TaSiGe2 (P3m1)

This crystal was built from SnSiGe2 (P3m1; itself made from SiGe by substitution) by replacing Sn by Ta.

How was it computed?
GPAW relaxed the cell in PBE, with GPAW's PBE PAW data sets, plane waves to 550 eV, Gaussian smearing of 0.1 eV. A copy was also relaxed with the machine-learned potential PET-OMat-S.

Computing times, on virtual CPUs of a shared server
Method | k-points | One run
PBE (GPAW) | 11×11×6 | 95 s on 2 CPUs
r2SCAN (VASP) | 11×11×6 | not given
PET-OMat-S | n/a | under 1 s on 1 CPU
One run is the wall time to compute the 4-atom cell from scratch, at fixed geometry with those k-points, plus any analysis of its bands, orbitals and charges, which differs between methods.

A machine-learned potential finds that this structure, once disturbed, distorts and gains at least 425 meV per atom. The density of states is a broadened average over interpolated bands, and can be 20% or more from the value at the Fermi level itself. The Fermi velocity is from interpolated bands, which at times puts it 10 to 20% too low.

Where are the atoms?
The crystal is trigonal (P3m1). Its primitive cell in extended XYZ format, in Å:
4
Lattice="3.8992 0 0 -1.9496 3.3768 0 0 0 7.1384" pbc="T T T"
Si 0 0 6.232
Ge 0 0 3.756
Ge 1.95 1.126 7.092
Ta 1.95 1.126 2.55

What does the calculation predict?
Property | Method and value
Formation energy (eV/atom) | PBE gives 0.612, PET-OMat-S gives 0.573
Volume per atom (Å³) | PBE gives 23.50, PET-OMat-S gives 22.81
Density of states at E_F (states/eV per atom) | PBE gives 0.80
Mean Fermi velocity (10⁵ m/s) | PBE gives 2.4

It has no band gap in PBE, and the states at the Fermi level are mainly Ta d.

What is known of its stability?
At 0 K, PET-OMat-S finds a vibration that is very soft or unstable. In PBE it is unstable against its elements.